Relaxed structures: Sr3Ti2O7

In Sr3Ti2O7, a fraction x of the Sr atoms was replaced by Ba. Every composition used one cell of 24 atoms with 6 of these sites, and the atoms and the lattice relaxed.

Sr3Ti2O7 (I4/mmm), relaxed in HSE06 (VASP):
{"group": "I4/mmm", "cell": {"a": 3.895, "c": 20.326}, "sites": [["O", "2b", 0, 0, 0.5], ["O", "4e", 0, 0, 0.307], ["O", "8g", 0, 0.5, 0.0961], ["Sr", "2a", 0, 0, 0], ["Sr", "4e", 0, 0, 0.1844], ["Ti", "4e", 0, 0, 0.4025]]}

Sr3Ti2O7 (I4/mmm), relaxed in PBEsol (GPAW):
{"group": "I4/mmm", "cell": {"a": 3.893, "c": 20.257}, "sites": [["O", "2b", 0, 0, 0.5], ["O", "4e", 0, 0, 0.3059], ["O", "8g", 0, 0.5, 0.0962], ["Sr", "2a", 0, 0, 0], ["Sr", "4e", 0, 0, 0.1842], ["Ti", "4e", 0, 0, 0.4022]]}

BaSr5Ti4O14 (Cmmm), relaxed in PBEsol (GPAW):
{"group": "Cmmm", "cell": {"a": 5.536, "b": 20.343, "c": 5.536}, "sites": [["Ba", "2a", 0, 0, 0], ["O", "2b", 0, 0.5, 0], ["O", "2d", 0, 0, 0.5], ["O", "4i", 0, 0.3055, 0], ["O", "4j", 0, 0.1944, 0.5], ["O", "16r", 0.2481, 0.4019, 0.2518], ["Sr", "2c", 0, 0.5, 0.5], ["Sr", "4i", 0, 0.1846, 0], ["Sr", "4j", 0, 0.3156, 0.5], ["Ti", "4i", 0, 0.401, 0], ["Ti", "4j", 0, 0.0991, 0.5]]}

BaSr5Ti4O14 (Cmmm), relaxed in r2SCAN (VASP):
{"group": "Cmmm", "cell": {"a": 5.558, "b": 20.469, "c": 5.557}, "sites": [["Ba", "2a", 0, 0, 0], ["O", "2b", 0, 0.5, 0], ["O", "2d", 0, 0, 0.5], ["O", "4i", 0, 0.306, 0], ["O", "4j", 0, 0.1939, 0.5], ["O", "16r", 0.2481, 0.402, 0.2518], ["Sr", "2c", 0, 0.5, 0.5], ["Sr", "4i", 0, 0.1847, 0], ["Sr", "4j", 0, 0.3155, 0.5], ["Ti", "4i", 0, 0.4012, 0], ["Ti", "4j", 0, 0.0988, 0.5]]}

Ba2SrTi2O7 (Cmmm), relaxed in PBEsol (GPAW):
{"group": "Cmmm", "cell": {"a": 5.605, "b": 20.858, "c": 5.605}, "sites": [["Ba", "2a", 0, 0, 0], ["Ba", "2c", 0, 0.5, 0.5], ["Ba", "4j", 0, 0.3138, 0.5], ["O", "2b", 0, 0.5, 0], ["O", "2d", 0, 0, 0.5], ["O", "4i", 0, 0.3076, 0], ["O", "4j", 0, 0.1887, 0.5], ["O", "16r", 0.2483, 0.097, 0.2473], ["Sr", "4i", 0, 0.1815, 0], ["Ti", "4i", 0, 0.402, 0], ["Ti", "4j", 0, 0.0971, 0.5]]}

Ba2SrTi2O7 (Cmmm), relaxed in r2SCAN (VASP):
{"group": "Cmmm", "cell": {"a": 5.627, "b": 20.968, "c": 5.627}, "sites": [["Ba", "2a", 0, 0, 0], ["Ba", "2c", 0, 0.5, 0.5], ["Ba", "4j", 0, 0.3135, 0.5], ["O", "2b", 0, 0.5, 0], ["O", "2d", 0, 0, 0.5], ["O", "4i", 0, 0.3081, 0], ["O", "4j", 0, 0.1883, 0.5], ["O", "16r", 0.2485, 0.097, 0.2474], ["Sr", "4i", 0, 0.1816, 0], ["Ti", "4i", 0, 0.4022, 0], ["Ti", "4j", 0, 0.097, 0.5]]}

Ba5SrTi4O14 (Amm2), relaxed in PBEsol (GPAW):
{"group": "Amm2", "cell": {"a": 5.624, "b": 5.624, "c": 21.057}, "sites": [["Ba", "2a", 0, 0, 0.0002], ["Ba", "2a", 0, 0, 0.1849], ["Ba", "2a", 0, 0, 0.815], ["Ba", "2b", 0.5, 0, 0.3149], ["Ba", "2b", 0.5, 0, 0.4998], ["O", "2a", 0, 0, 0.313], ["O", "2a", 0, 0, 0.5005], ["O", "2a", 0, 0, 0.6884], ["O", "2b", 0.5, 0, 0.0005], ["O", "2b", 0.5, 0, 0.1882], ["O", "2b", 0.5, 0, 0.8098], ["O", "8f", 0.2505, 0.2493, 0.905], ["O", "8f", 0.2521, 0.2476, 0.5964], ["Sr", "2b", 0.5, 0, 0.6787], ["Ti", "2a", 0, 0, 0.4045], ["Ti", "2a", 0, 0, 0.5966], ["Ti", "2b", 0.5, 0, 0.0961], ["Ti", "2b", 0.5, 0, 0.9031]]}

Ba3Ti2O7 (I4/mmm), relaxed in PBEsol (GPAW):
{"group": "I4/mmm", "cell": {"a": 3.991, "c": 21.228}, "sites": [["Ba", "2a", 0, 0, 0], ["Ba", "4e", 0, 0, 0.1834], ["O", "2b", 0, 0, 0.5], ["O", "4e", 0, 0, 0.3133], ["O", "8g", 0, 0.5, 0.0945], ["Ti", "4e", 0, 0, 0.4048]]}

Ba3Ti2O7 (I4/mmm), relaxed in r2SCAN (VASP):
{"group": "I4/mmm", "cell": {"a": 4.007, "c": 21.342}, "sites": [["Ba", "2a", 0, 0, 0], ["Ba", "4e", 0, 0, 0.1835], ["O", "2b", 0, 0, 0.5], ["O", "4e", 0, 0, 0.3139], ["O", "8g", 0, 0.5, 0.0945], ["Ti", "4e", 0, 0, 0.405]]}
